Relaxed structures: AlB2N3

In AlB2N3, every Al atom was replaced by Sc or In. Each began in the structure of AlB2N3, and the atoms and the lattice relaxed within its symmetry.

AlB2N3 (Amm2), unstable to distortion according to a learned potential, relaxed in rev-vdW-DF2 (VASP):
{"group": "Amm2", "cell": {"a": 6.32, "b": 2.674, "c": 14.391}, "sites": [["Al", "2a", 0, 0, 0.3345], ["Al", "2b", 0.5, 0, 0.1129], ["B", "2a", 0, 0, 0.0081], ["B", "2a", 0, 0, 0.6603], ["B", "2b", 0.5, 0, 0.4389], ["B", "2b", 0.5, 0, 0.7868], ["N", "2a", 0, 0, 0.1096], ["N", "2a", 0, 0, 0.4602], ["N", "2a", 0, 0, 0.7584], ["N", "2b", 0.5, 0, 0.2388], ["N", "2b", 0.5, 0, 0.5371], ["N", "2b", 0.5, 0, 0.8878]]}

ScB2N3 (Amm2), unstable to distortion according to a learned potential, relaxed in rev-vdW-DF2 (VASP):
{"group": "Amm2", "cell": {"a": 5.307, "b": 2.696, "c": 15.773}, "sites": [["B", "2a", 0, 0, 0.6059], ["B", "2a", 0, 0, 0.9684], ["B", "2b", 0.5, 0, 0.4789], ["B", "2b", 0.5, 0, 0.8437], ["N", "2a", 0, 0, 0.0628], ["N", "2a", 0, 0, 0.4259], ["N", "2a", 0, 0, 0.6994], ["N", "2b", 0.5, 0, 0.2978], ["N", "2b", 0.5, 0, 0.5693], ["N", "2b", 0.5, 0, 0.9342], ["Sc", "2a", 0, 0, 0.292], ["Sc", "2b", 0.5, 0, 0.1548]]}

InB2N3 (Amm2), unstable to distortion according to a learned potential, relaxed in rev-vdW-DF2 (VASP):
{"group": "Amm2", "cell": {"a": 6.098, "b": 2.735, "c": 15.521}, "sites": [["B", "2a", 0, 0, 0.6064], ["B", "2a", 0, 0, 0.9681], ["B", "2b", 0.5, 0, 0.4797], ["B", "2b", 0.5, 0, 0.8409], ["In", "2a", 0, 0, 0.2938], ["In", "2b", 0.5, 0, 0.1617], ["N", "2a", 0, 0, 0.0612], ["N", "2a", 0, 0, 0.4256], ["N", "2a", 0, 0, 0.6981], ["N", "2b", 0.5, 0, 0.296], ["N", "2b", 0.5, 0, 0.5692], ["N", "2b", 0.5, 0, 0.9326]]}

ScB2N3 (Amm2), held on the lattice of AlB2N3, relaxed in rev-vdW-DF2 (VASP):
{"group": "Amm2", "cell": {"a": 6.32, "b": 2.674, "c": 14.391}, "sites": [["B", "2a", 0, 0, 0.6131], ["B", "2a", 0, 0, 0.9726], ["B", "2b", 0.5, 0, 0.471], ["B", "2b", 0.5, 0, 0.8311], ["N", "2a", 0, 0, 0.0702], ["N", "2a", 0, 0, 0.432], ["N", "2a", 0, 0, 0.7093], ["N", "2b", 0.5, 0, 0.2889], ["N", "2b", 0.5, 0, 0.5661], ["N", "2b", 0.5, 0, 0.9273], ["Sc", "2a", 0, 0, 0.299], ["Sc", "2b", 0.5, 0, 0.1528]]}
